Tetragonal LiBa4AuC2O10 from first principles

LiBa4AuC2O10 was built from LiBa4CuC2O10 (I-42m) by replacing Cu by Au.

Structure relaxed by r2SCAN in a DFT program. Relaxed separately: the hybrid HSE06.

Computing times, on virtual CPUs of a shared Intel Xeon server
Method | k-points | One run
r2SCAN | 4×4×4 | 2.2 min on 2 CPUs
r2SCAN+D3(BJ) | 4×4×4 | 1.9 min on 1 CPU
r2SCAN0 | 3×3×3 | 3 min on 4 CPUs
HSE06 | 3×3×3 | 3.8 min on 2 CPUs
One run is the wall time to compute the 18-atom cell from scratch, at fixed geometry with those k-points, plus any analysis of its bands, orbitals and charges, which differs between methods. Semilocal runs correct the energies, forces and stresses of r2SCAN0 and HSE06 for a coarse k-mesh, and a single run's time leaves them out.

The formation energy's elemental references include diamond-cubic C. The HSE06 k-mesh is coarse, which can put its gap about 0.05 eV off.

The crystal is tetragonal (I-42m). Its primitive cell in POSCAR format:
LiBa4AuC2O10
1.0
0 0 5.8382
-5.8382 0 0
2.9191 -7.6741 -2.9191
Li C O Au Ba
1 2 10 1 4
Direct
0 0 0
0.7699 0.7699 0.5398
0.2301 0.2301 0.4602
0.8543 0.8543 0.7086
0.1457 0.1457 0.2914
0.5928 0.5928 0.4586
0.4072 0.1342 0.5414
0.8658 0.8658 0.4586
0.1342 0.4072 0.5414
0.2563 0.2563 0.9976
0.7437 0.2587 0.0024
0.7413 0.7413 0.9976
0.2587 0.7437 0.0024
0.5 0.5 0
0.3816 0.8816 0.7631
0.1184 0.6184 0.2369
0.6184 0.1184 0.2369
0.8816 0.3816 0.7631

At 0 K, r2SCAN finds no imaginary vibration at the zone centre, though the machine-learned potential MACE-MPA-0 finds almost no stiffness against one strain.

Property | Method and value
Band gap (eV) | r2SCAN gives 2.64, HSE06 gives 4.05
Formation energy (eV/atom) | r2SCAN gives −2.292, HSE06 gives −2.143
Volume per atom (Å³) | r2SCAN gives 14.53, HSE06 gives 14.59
Mean static permittivity | r2SCAN gives 14.8

In r2SCAN the gap is direct; the valence edge is mainly O p and Au d; the conduction edge is mainly O p and Au d. r2SCAN0 typically makes a semiconductor's gap 0.7 eV too wide. The hybrid r2SCAN0 in a DFT program disagrees on the band gap, giving 5.16 eV.